Computed properties of Mg4STe3 (P3m1)

This crystal was built from Zn4STe3 (P3m1; itself made from ZnTe by substitution) by replacing Zn by Mg.

How was it computed?
Our DFT code relaxed the cell in r2SCAN, with our DFT code's soft PAW datasets, plane waves to 500 eV, Gaussian smearing of 0.02 eV. A copy was also relaxed with the hybrid HSE06 (VASP) and PBEsol (our DFT code).

Computing times, on virtual CPUs of a shared Intel Xeon server
Method | k-points | One run
r2SCAN (our DFT code) | 8×8×2 | 88 s on 1 CPU
r2SCAN (VASP) | 8×8×2 | not given
PBEsol (our DFT code) | 8×8×2 | 57 s on 1 CPU
r2SCAN+D3(BJ) (our DFT code) | 8×8×2 | 57 s on 1 CPU
MS1 (VASP) | 8×8×2 | not given
Hartree-Fock (our DFT code) | 6×6×2 | 5.3 min on 2 CPUs
HSE06 (VASP) | 6×6×2 | not given
One run is the wall time to compute the 8-atom cell from scratch, at fixed geometry with those k-points, plus any analysis of its bands, orbitals and charges, which differs between methods. Semilocal runs correct the energies, forces and stresses of Hartree-Fock (our DFT code) and HSE06 (VASP) for a coarse k-mesh, and a single run's time leaves them out.

Spin-orbit coupling is left out of the properties listed below, though the crystal holds Te. The formation energy's elemental references include the S8 molecule. The HSE06 k-mesh is coarse, which can put its gap about 0.1 eV off.

Where are the atoms?
The crystal is trigonal (P3m1). Its primitive cell in JSON:
{"lattice_angstrom": [[4.4385, 0.0, 0.0], [-2.2192, 3.8439, 0.0], [0.0, 0.0, 14.4353]], "species": ["S", "Mg", "Mg", "Mg", "Mg", "Te", "Te", "Te"], "fractional": [[0.0, 0.0, 0.4405], [0.6667, 0.3333, 0.0067], [0.0, 0.0, 0.2721], [0.6667, 0.3333, 0.4783], [0.0, 0.0, 0.7423], [0.6667, 0.3333, 0.201], [0.6667, 0.3333, 0.6725], [0.0, 0.0, 0.9367]]}

What does the calculation predict?
Property | r2SCAN | HSE06 | PBEsol
Band gap (eV) | 2.49 | 2.71 | 1.81
Formation energy (eV/atom) | −1.165 | −1.117 | −0.936
Volume per atom (Å³) | 30.78 | 30.67 | 30.39
Mean static permittivity | n/a | n/a | 8.2

In r2SCAN the gap is direct; the valence edge is mainly Te p. Hartree-Fock typically makes a semiconductor's gap 5.9 eV too wide. Hartree-Fock in our DFT code disagrees on the band gap, giving 8.17 eV. Local-orbital optB88-vdW in the program CP2K has no result, as it failed a test of convergence.

What is known of its stability?
At 0 K, r2SCAN finds no imaginary vibration at the zone centre.